Relaxed structures: LaH2

Films of LaH2 were cut with (110), (111) or (311) faces. Each has the bulk's composition, and bare surfaces. The in-plane lattice was held at the bulk's, and all atoms relaxed.

The (111) surface of LaH2 (Fm-3m), 9.7 Å film, relaxed in PBEsol:
9
Lattice="3.9563 0 0 -1.9782 3.4263 0 0 0 21.0764" pbc="T T F"
H 0 0 6.537
La 1.978 1.142 7.393
H 0 2.284 8.121
H 1.978 1.142 9.707
La 0 2.284 10.538
H 0 0 11.369
H 0 2.284 12.955
La 0 0 13.683
H 1.978 1.142 14.539

The (311) surface of LaH2 (Fm-3m), 10.1 Å film, relaxed in PBEsol:
18
Lattice="3.9563 0 0 -1.9782 6.5608 0 0 0 22.2791" pbc="T T F"
H 0 5.855 6.533
La 0 3.675 7.15
H 0 1.355 7.404
H 1.978 3.038 8.224
La 1.978 0.59 8.465
H 0 4.782 9.126
H 1.978 6.538 9.81
La 1.978 4.178 10.393
H 1.978 1.763 10.66
H 0 3.604 11.619
La 0 1.19 11.886
H 1.978 5.39 12.469
H 1.978 0.586 13.153
La 0 4.778 13.814
H 0 2.33 14.055
H 1.978 4.013 14.875
La 1.978 1.693 15.129
H 0 6.074 15.746
